Computed properties of MnSn3Te4 (Pm-3m)

MnSn3Te4 was built from SnTe (Fm-3m) by replacing 25% of the Sn by Pb in an ordered pattern, then replacing Pb by Mn.

The DFT code relaxed the cell in PBE, with the DFT code's soft PAW datasets, plane waves to 420 eV, Gaussian smearing of 0.1 eV. A copy was also relaxed with the machine-learned potential SevenNet-0.

Computing times, on virtual CPUs of a shared Intel Xeon (Granite Rapids) server
Method | k-points | One run
PBE | 6×6×6 | 74 s on 1 CPU
SevenNet-0 | n/a | under 1 s on 1 CPU
One run is the wall time to compute the 8-atom cell from scratch, at fixed geometry with those k-points, plus any analysis of its bands, orbitals and charges, which differs between methods.

A machine-learned potential finds that this structure, once disturbed, distorts and gains at least 23 meV per atom. The density of states is a broadened average over interpolated bands, and can be 20% or more from the value at the Fermi level itself. The orbitals' densities at the program's own Fermi level add up to more than the PBE density of states. Two such values in three are over 10% too low, and some by half. The formation energy's elemental references include antiferromagnetic fcc Mn. Bulk MnSn3Te4 was computed with parallel spins. At its relaxed geometry under PBE, the lower of two antiparallel starts ends about 55 meV per magnetic atom lower, so the moment, gap and stability given are not the ground state's.

The crystal is cubic (Pm-3m). Its primitive cell in POSCAR format:
MnSn3Te4
1.0
6.2811 0 0
0 6.2811 0
0 0 6.2811
Mn Sn Te
1 3 4
Direct
0 0 0
0.5 0.5 0
0 0.5 0.5
0.5 0 0.5
0.5 0.5 0.5
0 0 0.5
0.5 0 0
0 0.5 0

Property | PBE | SevenNet-0
Formation energy (eV/atom) | −0.179 | −0.171
Spin moment per atom (μB) | 0.63 | n/a
Volume per atom (Å³) | 30.97 | 31.13
Bulk modulus (GPa) | 43 | 28
Density of states at E_F (states/eV per atom) | 0.03 | n/a
Shear modulus (GPa) | 26 | 15
Debye temperature from elasticity (K) | 217 | 164

It has no band gap in PBE.

At 0 K, SevenNet-0 finds it unstable, with imaginary vibration at the zone centre (down to 82i cm⁻¹).